Relaxed structures: LiMg2Pt

The amount of Pd in strained LiMg2Pt was varied, by putting it in place of one Pt atom in cells of 32 and 16 atoms. In each cell the atoms and the lattice normal to the strained plane relaxed.

LiMg2Pt (R-3m), under +2% of biaxial strain in the (111) plane, relaxed in PBE (VASP):
{"group": "R-3m", "cell": {"a": 4.633, "c": 11.037}, "sites": [["Li", "3b", 0, 0, 0.5], ["Mg", "6c", 0, 0, 0.2499], ["Pt", "3a", 0, 0, 0]]}

Pd substituting for Pt in LiMg2Pt (R-3m), under +2% of biaxial strain in the (111) plane, 12.5% Pd, relaxed in PBE (VASP):
{"group": "R-3m", "cell": {"a": 9.267, "c": 22.084}, "sites": [["Li", "6c", 0, 0, 0.2499], ["Li", "18h", 0.0009, 0.5005, 0.2498], ["Mg", "6c", 0, 0, 0.1259], ["Mg", "6c", 0, 0, 0.3751], ["Mg", "18h", 0.0004, 0.5002, 0.1251], ["Mg", "18h", 0.0031, 0.5015, 0.3753], ["Pd", "3a", 0, 0, 0], ["Pt", "3b", 0, 0, 0.5], ["Pt", "9d", 0, 0.5, 0.5], ["Pt", "9e", 0, 0.5, 0]]}

Pd substituting for Pt in LiMg2Pt (R-3m), under +2% of biaxial strain in the (111) plane, 25% Pd, relaxed in PBE (VASP):
{"group": "R-3m", "cell": {"a": 9.267, "c": 11.074}, "sites": [["Li", "3b", 0, 0, 0.5], ["Li", "9d", 0, 0.5, 0.5], ["Mg", "6c", 0, 0, 0.2514], ["Mg", "18h", 0.0026, 0.5013, 0.2494], ["Pd", "3a", 0, 0, 0], ["Pt", "9e", 0, 0.5, 0]]}
